Computed properties of WMo2Ni (P4/mmm)

WMo2Ni was built from WFe2Ni (P4/mmm) by replacing Fe by Mo.

How was it computed?
Our DFT code relaxed the cell in PBEsol, with our DFT code's soft PAW datasets, plane waves to 420 eV, Gaussian smearing of 0.1 eV. A copy was also relaxed with the machine-learned potential MACE-MPA-0 and r2SCAN (GPAW).

Computing times, on virtual CPUs of a shared AMD EPYC server
Method | k-points | One run
PBEsol (our DFT code) | 11×11×11 | 23 s on 1 CPU
r2SCAN (GPAW) | 11×11×11 | not given
r2SCAN-L (VASP) | 11×11×11 | not given
RPA@PBEsol (VASP) | n/a | not given
MACE-MPA-0 | n/a | under 1 s on 1 CPU
One run is the wall time to compute the 4-atom cell from scratch, at fixed geometry with those k-points, plus any analysis of its bands, orbitals and charges, which differs between methods. The RPA's time for a cell covers about twenty starts of its program, on the primitive cell and several k-meshes, which count as one run.

The properties listed below are for a state with no moment on Ni. The density of states is a broadened average over interpolated bands, and can be 20% or more from the value at the Fermi level itself.

What does the calculation predict?
Formation energy (eV/atom): PBEsol gives 0.118, MACE-MPA-0 gives 0.104, r2SCAN gives 0.170
Volume per atom (Å³): PBEsol gives 14.15, MACE-MPA-0 gives 14.54, r2SCAN gives 14.41
Bulk modulus (GPa): PBEsol gives 274, MACE-MPA-0 gives 275, r2SCAN gives 264
Density of states at E_F (states/eV per atom): PBEsol gives 0.80, r2SCAN gives 0.79
Shear modulus (GPa): PBEsol gives 86, MACE-MPA-0 gives 64, r2SCAN gives 79

It has no band gap in PBEsol, and the states at the Fermi level are mainly Mo d, W d and Ni d. The force field EAM disagrees on the bulk modulus, giving 121 GPa. The hybrid HSE06 in our DFT code has no result, as its electronic state failed the program's own checks.

What is known of its stability?
At 0 K, PBEsol finds no imaginary vibration at the zone centre. In PBEsol it is unstable against its elements. The RPA's numerical error is about 5 meV per atom in a crystal with a clear gap and 15 in one without (40 in a magnetic metal), or at times three times that, so it doesn't resolve smaller differences. Its formation energies count from magnetic elements whose own energies can be 0.1 to 0.2 eV per atom off. In RPA@PBEsol (VASP), at the PBEsol geometry and so with some strain energy, this crystal's formation energy from the elements is 0.177 eV/atom.

Where are the atoms?
The crystal is tetragonal (P4/mmm). Its primitive cell in extended XYZ format, in Å:
4
Lattice="-3.8019 0 0 0 -3.8019 0 0 0 3.9144" pbc="T T T"
Mo 0 -1.901 1.957
Mo -1.901 0 1.957
Ni -1.901 -1.901 0
W 0 0 0